Relaxed structures: MgLi2

Biaxial strain was applied to MgLi2 in the (001) plane. Positive strain is tensile. The atoms and the rest of the lattice relaxed, so that the only stress is the imposed one.

MgLi2 (Fd-3m), relaxed in PBEsol (GPAW):
{"group": "Fd-3m", "origin": 2, "cell": {"a": 7.798}, "sites": [["Li", "16d", 0, 0, 0.5], ["Mg", "8a", 0.125, 0.125, 0.125]]}

MgLi2 (Fd-3m), relaxed in PBE (VASP):
{"group": "Fd-3m", "origin": 2, "cell": {"a": 7.809}, "sites": [["Li", "16d", 0, 0, 0.5], ["Mg", "8a", 0.125, 0.125, 0.125]]}

MgLi2 (Fd-3m), relaxed in LDA (SIESTA):
{"group": "Fd-3m", "origin": 2, "cell": {"a": 7.617}, "sites": [["Li", "16c", 0, 0, 0], ["Mg", "8b", 0.125, 0.125, 0.625]]}

MgLi2 (Fd-3m), -1% biaxial strain in the (001) plane, relaxed in PBEsol (GPAW):
{"group": "I4_1/amd", "origin": 2, "cell": {"a": 5.459, "c": 7.858}, "sites": [["Li", "8d", 0, 0, 0.5], ["Mg", "4a", 0, 0.25, 0.875]]}

MgLi2 (Fd-3m), -1% biaxial strain in the (001) plane, relaxed in r2SCAN (our DFT code):
{"group": "I4_1/amd", "origin": 2, "cell": {"a": 5.483, "c": 7.9}, "sites": [["Li", "8d", 0, 0, 0.5], ["Mg", "4a", 0, 0.25, 0.875]]}

MgLi2 (Fd-3m), -1% biaxial strain in the (001) plane, relaxed in LDA (SIESTA):
{"group": "I4_1/amd", "origin": 2, "cell": {"a": 5.332, "c": 7.668}, "sites": [["Li", "8d", 0, 0, 0.5], ["Mg", "4a", 0, 0.25, 0.875]]}

MgLi2 (Fd-3m), +1% biaxial strain in the (001) plane, relaxed in PBEsol (GPAW):
{"group": "I4_1/amd", "origin": 2, "cell": {"a": 5.57, "c": 7.744}, "sites": [["Li", "8d", 0, 0, 0.5], ["Mg", "4a", 0, 0.25, 0.875]]}

MgLi2 (Fd-3m), +1% biaxial strain in the (001) plane, relaxed in r2SCAN (our DFT code):
{"group": "I4_1/amd", "origin": 2, "cell": {"a": 5.594, "c": 7.773}, "sites": [["Li", "8d", 0, 0, 0.5], ["Mg", "4a", 0, 0.25, 0.875]]}

MgLi2 (Fd-3m), +1% biaxial strain in the (001) plane, relaxed in LDA (SIESTA):
{"group": "I4_1/amd", "origin": 2, "cell": {"a": 5.44, "c": 7.57}, "sites": [["Li", "8d", 0, 0, 0.5], ["Mg", "4a", 0, 0.25, 0.875]]}

MgLi2 (Fd-3m), +2% biaxial strain in the (001) plane, relaxed in PBEsol (GPAW):
{"group": "I4_1/amd", "origin": 2, "cell": {"a": 5.625, "c": 7.668}, "sites": [["Li", "8d", 0, 0, 0.5], ["Mg", "4a", 0, 0.25, 0.875]]}

MgLi2 (Fd-3m), +2% biaxial strain in the (001) plane, relaxed in PBE (VASP):
{"group": "I4_1/amd", "origin": 2, "cell": {"a": 5.632, "c": 7.68}, "sites": [["Li", "8d", 0, 0, 0.5], ["Mg", "4a", 0, 0.25, 0.875]]}

MgLi2 (Fd-3m), +2% biaxial strain in the (001) plane, relaxed in r2SCAN (our DFT code):
{"group": "I4_1/amd", "origin": 2, "cell": {"a": 5.649, "c": 7.696}, "sites": [["Li", "8d", 0, 0, 0.5], ["Mg", "4a", 0, 0.25, 0.875]]}

MgLi2 (Fd-3m), +2% biaxial strain in the (001) plane, relaxed in LDA (SIESTA):
{"group": "I4_1/amd", "origin": 2, "cell": {"a": 5.494, "c": 7.504}, "sites": [["Li", "8d", 0, 0, 0.5], ["Mg", "4a", 0, 0.25, 0.875]]}

MgLi2 (Fd-3m), +2% biaxial strain in the (001) plane, other dimensions held, relaxed in PBEsol (GPAW):
{"group": "I4_1/amd", "origin": 2, "cell": {"a": 5.625, "c": 7.798}, "sites": [["Li", "8d", 0, 0, 0.5], ["Mg", "4a", 0, 0.25, 0.875]]}

MgLi2 (Fd-3m), +2% biaxial strain in the (001) plane, other dimensions held, relaxed in r2SCAN (our DFT code):
{"group": "I4_1/amd", "origin": 2, "cell": {"a": 5.649, "c": 7.832}, "sites": [["Li", "8d", 0, 0, 0.5], ["Mg", "4a", 0, 0.25, 0.875]]}

MgLi2 (Fd-3m), +2% biaxial strain in the (001) plane, other dimensions held, relaxed in LDA (SIESTA):
{"group": "I4_1/amd", "origin": 2, "cell": {"a": 5.494, "c": 7.617}, "sites": [["Li", "8d", 0, 0, 0.5], ["Mg", "4a", 0, 0.25, 0.875]]}
